Relaxed structures: InVC2

One point defect at a time was put into InVC2: V vacancy; In vacancy; Li interstitial. The perfect cell has 36 atoms. Its lattice was held, and the atoms relaxed.

InVC2 (P3m1), relaxed in PBEsol (GPAW):
{"group": "P3m1", "cell": {"a": 3.414, "c": 5.444}, "sites": [["C", "1b", "1/3", "2/3", 0.4206], ["C", "1c", "2/3", "1/3", 0.831], ["In", "1b", "1/3", "2/3", 0], ["V", "1c", "2/3", "1/3", 0.4984]]}

A neutral V vacancy in InVC2 (P3m1), 36-atom cell, spin-polarized, relaxed in PBEsol (GPAW):
{"group": "R3m", "cell": {"a": 10.242, "c": 16.331}, "sites": [["C", "3a", 0, 0, 0.2352], ["C", "3a", 0, 0, 0.4826], ["C", "3a", 0, 0, 0.8397], ["C", "9b", 0.204, 0.408, 0.6991], ["C", "9b", 0.2178, 0.1089, 0.6961], ["C", "9b", 0.2201, 0.1101, 0.3673], ["C", "18c", 0.0055, 0.3487, 0.1687], ["In", "9b", 0.2147, 0.1074, 0.5576], ["In", "9b", 0.2151, 0.1076, 0.1789], ["In", "9b", 0.2183, 0.1092, 0.9], ["V", "3a", 0, 0, 0.3626], ["V", "3a", 0, 0, 0.7267], ["V", "18c", 0.0064, 0.3339, 0.3898]]}

A neutral In vacancy in InVC2 (P3m1), 36-atom cell, relaxed in PBEsol (GPAW):
{"group": "R3m", "cell": {"a": 10.242, "c": 16.331}, "sites": [["C", "3a", 0, 0, 0.2803], ["C", "3a", 0, 0, 0.5959], ["C", "3a", 0, 0, 0.9193], ["C", "9b", 0.0977, 0.5488, 0.7202], ["C", "9b", 0.1, 0.55, 0.3918], ["C", "9b", 0.1025, 0.5512, 0.0486], ["C", "18c", 0.003, 0.3346, 0.5848], ["In", "3a", 0, 0, 0.077], ["In", "3a", 0, 0, 0.7643], ["In", "18c", 0.0004, 0.3265, 0.448], ["V", "9b", 0.1081, 0.5541, 0.942], ["V", "9b", 0.1097, 0.5549, 0.6086], ["V", "9b", 0.1107, 0.5553, 0.2794]]}

A neutral Li interstitial in InVC2 (P3m1), 36-atom cell, spin-polarized, relaxed in PBEsol (GPAW):
{"group": "R3m", "cell": {"a": 10.242, "c": 16.331}, "sites": [["C", "9b", 0.1085, 0.2169, 0.478], ["C", "9b", 0.1094, 0.2187, 0.8133], ["C", "9b", 0.1111, 0.2221, 0.1478], ["C", "9b", 0.2187, 0.1093, 0.9469], ["C", "9b", 0.2213, 0.4426, 0.9495], ["C", "9b", 0.2215, 0.1108, 0.6176], ["In", "9b", 0.1066, 0.5533, 0.6774], ["In", "9b", 0.1079, 0.554, 0.3382], ["In", "9b", 0.1106, 0.2212, 0.3374], ["Li", "3a", 0, 0, 0.9079], ["V", "9b", 0.2174, 0.4347, 0.5002], ["V", "9b", 0.2215, 0.4429, 0.8385], ["V", "9b", 0.2218, 0.1109, 0.5064]]}
